Relaxed structures: RuCuAl

In RuCuAl, every Ru atom was replaced by Mo, Ag or W. Each began in the structure of RuCuAl, and the atoms and the lattice relaxed within its symmetry.

RuCuAl (Fmmm), relaxed in r2SCAN (our DFT code):
{"group": "Fmmm", "cell": {"a": 4.657, "b": 7.695, "c": 8.94}, "sites": [["Al", "8i", 0, 0, 0.1438], ["Cu", "8f", 0.25, 0.25, 0.25], ["Ru", "8h", 0, 0.1506, 0.5]]}

RuCuAl (Fmmm), relaxed in optPBE-vdW (VASP):
{"group": "Fmmm", "cell": {"a": 4.705, "b": 7.681, "c": 9.206}, "sites": [["Al", "8i", 0, 0, 0.1393], ["Cu", "8f", 0.25, 0.25, 0.25], ["Ru", "8h", 0, 0.1542, 0.5]]}

RuCuAl (Fmmm), relaxed in r2SCAN+rVV10 (our DFT code):
{"group": "Fmmm", "cell": {"a": 4.645, "b": 7.683, "c": 8.905}, "sites": [["Al", "8i", 0, 0, 0.1441], ["Cu", "8f", 0.25, 0.25, 0.25], ["Ru", "8h", 0, 0.1507, 0.5]]}

RuCuAl (Fmmm), relaxed in HSEsol (our DFT code):
{"group": "Fmmm", "cell": {"a": 4.632, "b": 7.63, "c": 8.87}, "sites": [["Al", "8i", 0, 0, 0.1433], ["Cu", "8f", 0.25, 0.25, 0.25], ["Ru", "8h", 0, 0.1474, 0.5]]}

RuCuAl (Fmmm), relaxed in HSE06 (our DFT code):
{"group": "Fmmm", "cell": {"a": 4.669, "b": 7.666, "c": 8.968}, "sites": [["Al", "8i", 0, 0, 0.1423], ["Cu", "8f", 0.25, 0.25, 0.25], ["Ru", "8h", 0, 0.1473, 0.5]]}

RuCuAl (Fmmm), relaxed in BLYP (SIESTA):
{"group": "Fmmm", "cell": {"a": 4.762, "b": 7.731, "c": 9.443}, "sites": [["Al", "8i", 0, 0, 0.1375], ["Cu", "8f", 0.25, 0.25, 0.25], ["Ru", "8h", 0, 0.1562, 0.5]]}

MoCuAl (Fmmm), relaxed in PBEsol (our DFT code):
{"group": "Fmmm", "cell": {"a": 4.767, "b": 7.701, "c": 9.133}, "sites": [["Al", "8i", 0, 0, 0.1452], ["Cu", "8f", 0.25, 0.25, 0.25], ["Mo", "8h", 0, 0.1637, 0.5]]}

MoCuAl (Fmmm), relaxed in optPBE-vdW (VASP):
{"group": "Fmmm", "cell": {"a": 4.833, "b": 7.735, "c": 9.374}, "sites": [["Al", "8i", 0, 0, 0.1418], ["Cu", "8f", 0.25, 0.25, 0.25], ["Mo", "8h", 0, 0.1646, 0.5]]}

MoCuAl (Fmmm), relaxed in r2SCAN+rVV10 (our DFT code):
{"group": "Fmmm", "cell": {"a": 4.78, "b": 7.735, "c": 9.11}, "sites": [["Al", "8i", 0, 0, 0.1465], ["Cu", "8f", 0.25, 0.25, 0.25], ["Mo", "8h", 0, 0.1644, 0.5]]}

MoCuAl (Fmmm), relaxed in HSEsol (our DFT code):
{"group": "Fmmm", "cell": {"a": 4.742, "b": 7.661, "c": 9.175}, "sites": [["Al", "8i", 0, 0, 0.143], ["Cu", "8f", 0.25, 0.25, 0.25], ["Mo", "8h", 0, 0.1673, 0.5]]}

MoCuAl (Fmmm), relaxed in HSE06 (our DFT code):
{"group": "Fmmm", "cell": {"a": 4.772, "b": 7.694, "c": 9.285}, "sites": [["Al", "8i", 0, 0, 0.1414], ["Cu", "8f", 0.25, 0.25, 0.25], ["Mo", "8h", 0, 0.1677, 0.5]]}

MoCuAl (Fmmm), relaxed in BLYP (SIESTA):
{"group": "Fmmm", "cell": {"a": 4.877, "b": 7.781, "c": 9.584}, "sites": [["Al", "8i", 0, 0, 0.1399], ["Cu", "8f", 0.25, 0.25, 0.25], ["Mo", "8h", 0, 0.165, 0.5]]}

AgCuAl (Fmmm), unstable to distortion according to a learned potential, relaxed in PBEsol (our DFT code):
{"group": "Fmmm", "cell": {"a": 4.984, "b": 7.98, "c": 9.099}, "sites": [["Ag", "8h", 0, 0.1723, 0.5], ["Al", "8i", 0, 0, 0.1589], ["Cu", "8f", 0.25, 0.25, 0.25]]}

AgCuAl (Fmmm), unstable to distortion according to a learned potential, relaxed in optPBE-vdW (VASP):
{"group": "Fmmm", "cell": {"a": 5.123, "b": 8.073, "c": 9.331}, "sites": [["Ag", "8h", 0, 0.1744, 0.5], ["Al", "8i", 0, 0, 0.1586], ["Cu", "8f", 0.25, 0.25, 0.25]]}

AgCuAl (Fmmm), unstable to distortion according to a learned potential, relaxed in r2SCAN+rVV10 (our DFT code):
{"group": "Fmmm", "cell": {"a": 5.0, "b": 8.015, "c": 9.086}, "sites": [["Ag", "8h", 0, 0.1719, 0.5], ["Al", "8i", 0, 0, 0.1622], ["Cu", "8f", 0.25, 0.25, 0.25]]}

AgCuAl (Fmmm), unstable to distortion according to a learned potential, relaxed in HSEsol (our DFT code):
{"group": "Fmmm", "cell": {"a": 5.052, "b": 7.967, "c": 9.079}, "sites": [["Ag", "8h", 0, 0.1742, 0.5], ["Al", "8i", 0, 0, 0.1623], ["Cu", "8f", 0.25, 0.25, 0.25]]}

AgCuAl (Fmmm), unstable to distortion according to a learned potential, relaxed in HSE06 (our DFT code):
{"group": "Fmmm", "cell": {"a": 5.142, "b": 8.028, "c": 9.188}, "sites": [["Ag", "8h", 0, 0.1759, 0.5], ["Al", "8i", 0, 0, 0.1644], ["Cu", "8f", 0.25, 0.25, 0.25]]}

WCuAl (Fmmm), relaxed in PBEsol (our DFT code):
{"group": "Fmmm", "cell": {"a": 4.76, "b": 7.773, "c": 9.122}, "sites": [["Al", "8i", 0, 0, 0.1455], ["Cu", "8f", 0.25, 0.25, 0.25], ["W", "8h", 0, 0.1664, 0.5]]}

WCuAl (Fmmm), relaxed in optPBE-vdW (VASP):
{"group": "Fmmm", "cell": {"a": 4.82, "b": 7.813, "c": 9.348}, "sites": [["Al", "8i", 0, 0, 0.1422], ["Cu", "8f", 0.25, 0.25, 0.25], ["W", "8h", 0, 0.1673, 0.5]]}

WCuAl (Fmmm), relaxed in r2SCAN+rVV10 (our DFT code):
{"group": "Fmmm", "cell": {"a": 4.768, "b": 7.79, "c": 9.101}, "sites": [["Al", "8i", 0, 0, 0.1465], ["Cu", "8f", 0.25, 0.25, 0.25], ["W", "8h", 0, 0.1668, 0.5]]}

WCuAl (Fmmm), relaxed in HSEsol (our DFT code):
{"group": "Fmmm", "cell": {"a": 4.747, "b": 7.721, "c": 9.166}, "sites": [["Al", "8i", 0, 0, 0.1433], ["Cu", "8f", 0.25, 0.25, 0.25], ["W", "8h", 0, 0.1685, 0.5]]}

WCuAl (Fmmm), relaxed in HSE06 (our DFT code):
{"group": "Fmmm", "cell": {"a": 4.776, "b": 7.752, "c": 9.275}, "sites": [["Al", "8i", 0, 0, 0.1415], ["Cu", "8f", 0.25, 0.25, 0.25], ["W", "8h", 0, 0.1688, 0.5]]}

WCuAl (Fmmm), relaxed in BLYP (SIESTA):
{"group": "Fmmm", "cell": {"a": 4.861, "b": 7.878, "c": 9.515}, "sites": [["Al", "8i", 0, 0, 0.1411], ["Cu", "8f", 0.25, 0.25, 0.25], ["W", "8h", 0, 0.1673, 0.5]]}

MoCuAl (Fmmm), held on the lattice of RuCuAl, relaxed in r2SCAN (our DFT code):
{"group": "Fmmm", "cell": {"a": 4.656, "b": 7.696, "c": 8.94}, "sites": [["Al", "8i", 0, 0, 0.1479], ["Cu", "8f", 0.25, 0.25, 0.25], ["Mo", "8h", 0, 0.1631, 0.5]]}

MoCuAl (Fmmm), held on the lattice of RuCuAl, relaxed in PBEsol (our DFT code):
{"group": "Fmmm", "cell": {"a": 4.634, "b": 7.655, "c": 8.95}, "sites": [["Al", "8i", 0, 0, 0.1466], ["Cu", "8f", 0.25, 0.25, 0.25], ["Mo", "8h", 0, 0.1626, 0.5]]}

MoCuAl (Fmmm), held on the lattice of RuCuAl, relaxed in optPBE-vdW (VASP):
{"group": "Fmmm", "cell": {"a": 4.705, "b": 7.681, "c": 9.206}, "sites": [["Al", "8i", 0, 0, 0.1432], ["Cu", "8f", 0.25, 0.25, 0.25], ["Mo", "8h", 0, 0.1638, 0.5]]}

MoCuAl (Fmmm), held on the lattice of RuCuAl, relaxed in r2SCAN+rVV10 (our DFT code):
{"group": "Fmmm", "cell": {"a": 4.645, "b": 7.681, "c": 8.907}, "sites": [["Al", "8i", 0, 0, 0.1481], ["Cu", "8f", 0.25, 0.25, 0.25], ["Mo", "8h", 0, 0.1631, 0.5]]}

MoCuAl (Fmmm), held on the lattice of RuCuAl, relaxed in HSEsol (our DFT code):
{"group": "Fmmm", "cell": {"a": 4.633, "b": 7.629, "c": 8.87}, "sites": [["Al", "8i", 0, 0, 0.1469], ["Cu", "8f", 0.25, 0.25, 0.25], ["Mo", "8h", 0, 0.1653, 0.5]]}

MoCuAl (Fmmm), held on the lattice of RuCuAl, relaxed in HSE06 (our DFT code):
{"group": "Fmmm", "cell": {"a": 4.669, "b": 7.666, "c": 8.968}, "sites": [["Al", "8i", 0, 0, 0.1455], ["Cu", "8f", 0.25, 0.25, 0.25], ["Mo", "8h", 0, 0.1658, 0.5]]}

MoCuAl (Fmmm), held on the lattice of RuCuAl, relaxed in BLYP (SIESTA):
{"group": "Fmmm", "cell": {"a": 4.762, "b": 7.73, "c": 9.445}, "sites": [["Al", "8i", 0, 0, 0.1411], ["Cu", "8f", 0.25, 0.25, 0.25], ["Mo", "8h", 0, 0.1645, 0.5]]}
